Relaxed structures: VTi3Si2Ge2

Biaxial strain was applied to VTi3Si2Ge2 in the (010) plane. Positive strain is tensile. Indices refer to the conventional cell of the ordered crystal (Pm). The atoms and the rest of the lattice relaxed, so that the only stress is the imposed one.

VTi3Si2Ge2 (Pm), relaxed in vdW-DF-cx (SIESTA):
{"group": "Pm", "cell": {"a": 4.989, "b": 3.674, "c": 6.534, "beta": 90.55}, "sites": [["Ge", "1a", 0.3625, 0, 0.3018], ["Ge", "1b", 0.0331, 0.5, 0.1908], ["Si", "1a", 0.5557, 0, 0.795], ["Si", "1b", 0.8459, 0.5, 0.7135], ["Ti", "1a", 0.8401, 0, 0.4404], ["Ti", "1b", 0.3254, 0.5, 0.5851], ["Ti", "1b", 0.5543, 0.5, 0.0619], ["V", "1a", 0.0771, 0, 0.9115]]}

VTi3Si2Ge2 (Pm), -2.4% biaxial strain in the (010) plane, relaxed in r2SCAN (VASP):
{"group": "Pm", "cell": {"a": 4.865, "b": 3.731, "c": 6.39, "beta": 90.55}, "sites": [["Ge", "1a", 0.36, 0, 0.2976], ["Ge", "1b", 0.0345, 0.5, 0.1941], ["Si", "1a", 0.5581, 0, 0.7935], ["Si", "1b", 0.8443, 0.5, 0.7155], ["Ti", "1a", 0.8409, 0, 0.4403], ["Ti", "1b", 0.3295, 0.5, 0.5825], ["Ti", "1b", 0.5539, 0.5, 0.0611], ["V", "1a", 0.0728, 0, 0.9154]]}

VTi3Si2Ge2 (Pm), -2.4% biaxial strain in the (010) plane, relaxed in PBEsol (VASP):
{"group": "Pm", "cell": {"a": 4.841, "b": 3.727, "c": 6.32, "beta": 90.56}, "sites": [["Ge", "1a", 0.3614, 0, 0.2978], ["Ge", "1b", 0.0339, 0.5, 0.1943], ["Si", "1a", 0.5554, 0, 0.7936], ["Si", "1b", 0.846, 0.5, 0.7151], ["Ti", "1a", 0.8426, 0, 0.4395], ["Ti", "1b", 0.3304, 0.5, 0.5811], ["Ti", "1b", 0.5529, 0.5, 0.0621], ["V", "1a", 0.0714, 0, 0.9165]]}

VTi3Si2Ge2 (Pm), -2.4% biaxial strain in the (010) plane, relaxed in vdW-DF-cx (SIESTA):
{"group": "Pm", "cell": {"a": 4.869, "b": 3.75, "c": 6.377, "beta": 90.55}, "sites": [["Ge", "1a", 0.3635, 0, 0.2991], ["Ge", "1b", 0.0314, 0.5, 0.1935], ["Si", "1a", 0.5554, 0, 0.7937], ["Si", "1b", 0.8463, 0.5, 0.7148], ["Ti", "1a", 0.8442, 0, 0.4406], ["Ti", "1b", 0.3297, 0.5, 0.5818], ["Ti", "1b", 0.5509, 0.5, 0.061], ["V", "1a", 0.0726, 0, 0.9155]]}

VTi3Si2Ge2 (Pm), -1.2% biaxial strain in the (010) plane, relaxed in r2SCAN (VASP):
{"group": "Pm", "cell": {"a": 4.925, "b": 3.695, "c": 6.468, "beta": 90.55}, "sites": [["Ge", "1a", 0.3597, 0, 0.2987], ["Ge", "1b", 0.0352, 0.5, 0.193], ["Si", "1a", 0.5583, 0, 0.7941], ["Si", "1b", 0.844, 0.5, 0.7149], ["Ti", "1a", 0.8389, 0, 0.4402], ["Ti", "1b", 0.3275, 0.5, 0.5841], ["Ti", "1b", 0.5556, 0.5, 0.0614], ["V", "1a", 0.0748, 0, 0.9135]]}

VTi3Si2Ge2 (Pm), -1.2% biaxial strain in the (010) plane, relaxed in PBEsol (VASP):
{"group": "Pm", "cell": {"a": 4.901, "b": 3.688, "c": 6.398, "beta": 90.56}, "sites": [["Ge", "1a", 0.3609, 0, 0.2989], ["Ge", "1b", 0.0347, 0.5, 0.1931], ["Si", "1a", 0.5555, 0, 0.7942], ["Si", "1b", 0.8458, 0.5, 0.7145], ["Ti", "1a", 0.8405, 0, 0.4394], ["Ti", "1b", 0.3284, 0.5, 0.5828], ["Ti", "1b", 0.5548, 0.5, 0.0625], ["V", "1a", 0.0735, 0, 0.9147]]}

VTi3Si2Ge2 (Pm), -1.2% biaxial strain in the (010) plane, relaxed in vdW-DF-cx (SIESTA):
{"group": "Pm", "cell": {"a": 4.929, "b": 3.711, "c": 6.455, "beta": 90.55}, "sites": [["Ge", "1a", 0.3628, 0, 0.3006], ["Ge", "1b", 0.0325, 0.5, 0.1921], ["Si", "1a", 0.5556, 0, 0.7944], ["Si", "1b", 0.846, 0.5, 0.7141], ["Ti", "1a", 0.842, 0, 0.4403], ["Ti", "1b", 0.3274, 0.5, 0.5835], ["Ti", "1b", 0.5529, 0.5, 0.0616], ["V", "1a", 0.0748, 0, 0.9134]]}

VTi3Si2Ge2 (Pm), +1.2% biaxial strain in the (010) plane, relaxed in r2SCAN (VASP):
{"group": "Pm", "cell": {"a": 5.044, "b": 3.625, "c": 6.625, "beta": 90.55}, "sites": [["Ge", "1a", 0.3592, 0, 0.3008], ["Ge", "1b", 0.036, 0.5, 0.1907], ["Si", "1a", 0.5581, 0, 0.7956], ["Si", "1b", 0.8443, 0.5, 0.7136], ["Ti", "1a", 0.8354, 0, 0.4402], ["Ti", "1b", 0.3239, 0.5, 0.5869], ["Ti", "1b", 0.5583, 0.5, 0.062], ["V", "1a", 0.0786, 0, 0.9102]]}

VTi3Si2Ge2 (Pm), +1.2% biaxial strain in the (010) plane, relaxed in PBEsol (VASP):
{"group": "Pm", "cell": {"a": 5.02, "b": 3.615, "c": 6.553, "beta": 90.56}, "sites": [["Ge", "1a", 0.3603, 0, 0.3008], ["Ge", "1b", 0.0355, 0.5, 0.1909], ["Si", "1a", 0.5553, 0, 0.7954], ["Si", "1b", 0.846, 0.5, 0.7135], ["Ti", "1a", 0.8366, 0, 0.4394], ["Ti", "1b", 0.3247, 0.5, 0.5854], ["Ti", "1b", 0.558, 0.5, 0.0631], ["V", "1a", 0.0776, 0, 0.9115]]}

VTi3Si2Ge2 (Pm), +1.2% biaxial strain in the (010) plane, relaxed in vdW-DF-cx (SIESTA):
{"group": "Pm", "cell": {"a": 5.049, "b": 3.637, "c": 6.612, "beta": 90.55}, "sites": [["Ge", "1a", 0.3622, 0, 0.303], ["Ge", "1b", 0.0337, 0.5, 0.1893], ["Si", "1a", 0.5555, 0, 0.7958], ["Si", "1b", 0.846, 0.5, 0.7129], ["Ti", "1a", 0.838, 0, 0.4403], ["Ti", "1b", 0.3235, 0.5, 0.5866], ["Ti", "1b", 0.556, 0.5, 0.0625], ["V", "1a", 0.0793, 0, 0.9097]]}

VTi3Si2Ge2 (Pm), +2.4% biaxial strain in the (010) plane, relaxed in r2SCAN (VASP):
{"group": "Pm", "cell": {"a": 5.104, "b": 3.591, "c": 6.704, "beta": 90.55}, "sites": [["Ge", "1a", 0.359, 0, 0.3016], ["Ge", "1b", 0.0361, 0.5, 0.1897], ["Si", "1a", 0.5579, 0, 0.7963], ["Si", "1b", 0.8448, 0.5, 0.7131], ["Ti", "1a", 0.8338, 0, 0.4404], ["Ti", "1b", 0.3224, 0.5, 0.5881], ["Ti", "1b", 0.5594, 0.5, 0.0622], ["V", "1a", 0.0806, 0, 0.9087]]}

VTi3Si2Ge2 (Pm), +2.4% biaxial strain in the (010) plane, relaxed in PBEsol (VASP):
{"group": "Pm", "cell": {"a": 5.079, "b": 3.579, "c": 6.631, "beta": 90.56}, "sites": [["Ge", "1a", 0.3603, 0, 0.3016], ["Ge", "1b", 0.0356, 0.5, 0.19], ["Si", "1a", 0.5549, 0, 0.796], ["Si", "1b", 0.8463, 0.5, 0.7131], ["Ti", "1a", 0.8349, 0, 0.4396], ["Ti", "1b", 0.3229, 0.5, 0.5865], ["Ti", "1b", 0.5593, 0.5, 0.0633], ["V", "1a", 0.0797, 0, 0.91]]}

VTi3Si2Ge2 (Pm), +2.4% biaxial strain in the (010) plane, relaxed in vdW-DF-cx (SIESTA):
{"group": "Pm", "cell": {"a": 5.108, "b": 3.6, "c": 6.69, "beta": 90.55}, "sites": [["Ge", "1a", 0.3626, 0, 0.3038], ["Ge", "1b", 0.0336, 0.5, 0.1883], ["Si", "1a", 0.5552, 0, 0.7964], ["Si", "1b", 0.8462, 0.5, 0.7125], ["Ti", "1a", 0.8366, 0, 0.4406], ["Ti", "1b", 0.3216, 0.5, 0.5877], ["Ti", "1b", 0.5572, 0.5, 0.0627], ["V", "1a", 0.0811, 0, 0.9081]]}

VTi3Si2Ge2 (Pm), +2.4% biaxial strain in the (010) plane, other dimensions held, relaxed in r2SCAN (VASP):
{"group": "Pm", "cell": {"a": 5.104, "b": 3.659, "c": 6.704, "beta": 90.55}, "sites": [["Ge", "1a", 0.3594, 0, 0.3013], ["Ge", "1b", 0.0362, 0.5, 0.19], ["Si", "1a", 0.5586, 0, 0.7958], ["Si", "1b", 0.8439, 0.5, 0.7135], ["Ti", "1a", 0.8355, 0, 0.441], ["Ti", "1b", 0.3235, 0.5, 0.5881], ["Ti", "1b", 0.5581, 0.5, 0.0615], ["V", "1a", 0.0789, 0, 0.9088]]}

VTi3Si2Ge2 (Pm), +2.4% biaxial strain in the (010) plane, other dimensions held, relaxed in PBEsol (VASP):
{"group": "Pm", "cell": {"a": 5.079, "b": 3.651, "c": 6.631, "beta": 90.56}, "sites": [["Ge", "1a", 0.3605, 0, 0.3013], ["Ge", "1b", 0.0356, 0.5, 0.1903], ["Si", "1a", 0.5555, 0, 0.7955], ["Si", "1b", 0.8457, 0.5, 0.7135], ["Ti", "1a", 0.8367, 0, 0.4402], ["Ti", "1b", 0.3244, 0.5, 0.5862], ["Ti", "1b", 0.5578, 0.5, 0.0627], ["V", "1a", 0.0779, 0, 0.9103]]}

VTi3Si2Ge2 (Pm), +2.4% biaxial strain in the (010) plane, other dimensions held, relaxed in vdW-DF-cx (SIESTA):
{"group": "Pm", "cell": {"a": 5.108, "b": 3.674, "c": 6.69, "beta": 90.55}, "sites": [["Ge", "1a", 0.363, 0, 0.3037], ["Ge", "1b", 0.0331, 0.5, 0.1885], ["Si", "1a", 0.5557, 0, 0.7959], ["Si", "1b", 0.8456, 0.5, 0.7127], ["Ti", "1a", 0.8389, 0, 0.4412], ["Ti", "1b", 0.323, 0.5, 0.5879], ["Ti", "1b", 0.5553, 0.5, 0.0619], ["V", "1a", 0.0793, 0, 0.9083]]}
